Crystal record: HfNb3Si4 (Pmmn)

This crystal was derived from HfTi3Si4 (Pmm2; itself made from TiSi by substitution) by replacing Ti by Nb.

We optimised the atoms and lattice with plane-wave PBEsol in VASP, keeping the symmetry. For comparison we relaxed it with the machine-learned potential PET-OMAD-S.

Computing times, on virtual CPUs of a shared server
Method | k-points | One run
PBEsol (VASP) | 9×5×4 | 3.5 min on 4 CPUs
PET-OMAD-S | n/a | under 1 s on 1 CPU
One run is the wall time to compute the 16-atom cell from scratch, at fixed geometry with those k-points, plus any analysis of its bands, orbitals and charges, which differs between methods.

A machine-learned potential finds that this structure, once disturbed, distorts and gains at least 184 meV per atom. The density of states is a broadened average over interpolated bands, and can be 20% or more from the value at the Fermi level itself.

Formation energy (eV/atom): PBEsol gives −0.448, PET-OMAD-S gives −0.451
Volume per atom (Å³): PBEsol gives 15.89, PET-OMAD-S gives 15.95
Density of states within 0.4 eV of E_F (states/eV per atom): PBEsol gives 0.48

It has no band gap in PBEsol, and the states at the Fermi level are mainly Nb d.

At 0 K, PET-OMAD-S finds it unstable, with imaginary vibration at the zone centre (down to 60i cm⁻¹).

The crystal is orthorhombic (Pmmn). Its primitive cell in extended XYZ format, in Å:
16
Lattice="3.5896 0 0 0 7.5069 0 0 0 9.4326" pbc="T T T"
Si 0 5.594 2.784
Si 0 1.913 2.784
Si 1.795 1.84 0.053
Si 1.795 5.667 0.053
Si 0 5.635 7.183
Si 0 1.872 7.183
Si 1.795 1.881 5.086
Si 1.795 5.626 5.086
Nb 1.795 3.753 2.648
Nb 0 0 0.189
Nb 0 3.753 4.955
Nb 1.795 3.753 7.35
Nb 1.795 0 7.314
Nb 0 0 4.92
Hf 0 3.753 0.331
Hf 1.795 0 2.506